Crystal record: Ta2RhNiCu2Al2 (P-4m2)

Ta2RhNiCu2Al2 was built from Hf2RhNiCu2Al2 (P-4m2) by replacing Hf by Ta.

Method
The DFT code relaxed the cell in r2SCAN, with the DFT code's soft PAW datasets, plane waves to 500 eV, Gaussian smearing of 0.1 eV. A copy was also relaxed with the hybrid HSE06 and PBEsol.

Computing times, on virtual CPUs of a shared AMD EPYC server
Method | k-points | One run
r2SCAN | 9×9×6 | 83 s on 1 CPU
PBEsol | 9×9×6 | 59 s on 1 CPU
r2SCAN+rVV10 | 9×9×6 | 51 s on 1 CPU
HSE12s | 7×7×5 | 66 s on 4 CPUs
HSE06 | 7×7×5 | 73 s on 4 CPUs
One run is the wall time to compute the 8-atom cell from scratch, at fixed geometry with those k-points, plus any analysis of its bands, orbitals and charges, which differs between methods.

The properties listed below are for a state with no moment on Ni. The resistivity is only the part that phonons cause in a perfect, ordered crystal, by the Boltzmann equation with harmonic phonons and no thermal expansion. In tests, half of 74 compounds measured 1.1 to 2 times r2SCAN's value, or 1.2 to 2.1 times PBEsol's, in part from their defects. A quarter measured more, carbides often several times as much, and a few about a third less than was computed. Spin-orbit coupling is left out, and can matter with Ta: in tests with Ta, W, Re, Ir and Pt, leaving it out put the resistivity 4 to 36% low. The mean over directions is the inverse of the mean conductivity, and is near a polycrystal's value. HSE06 tends to make a metal's bands too wide and its moments too large, so a GGA is often nearer to measurement.

Properties
Formation energy (eV/atom): r2SCAN gives −0.379, HSE06 gives −0.422, PBEsol gives −0.354
Volume per atom (Å³): r2SCAN gives 13.93, HSE06 gives 13.96, PBEsol gives 13.80
Resistivity from phonons at 300 K (mean over directions), in μΩ cm: r2SCAN gives 49.0, PBEsol gives 54.1
Bulk modulus (GPa): PBEsol gives 200

It has no band gap in r2SCAN. It has none in HSE12s or HSE06 either.

Stability
At 0 K, r2SCAN finds no imaginary vibration in a supercell of 144 atoms.

Structure
Tetragonal, P-4m2 (No. 115), with a = 4.281 Å, c = 6.080 Å
Al 2g (1/2, 0, 0.244)
Ni 1a (0, 0, 0)
Cu 1b (1/2, 1/2, 0), 1d (0, 0, 1/2)
Rh 1c (1/2, 1/2, 1/2)
Ta 2g (0, 1/2, 0.242)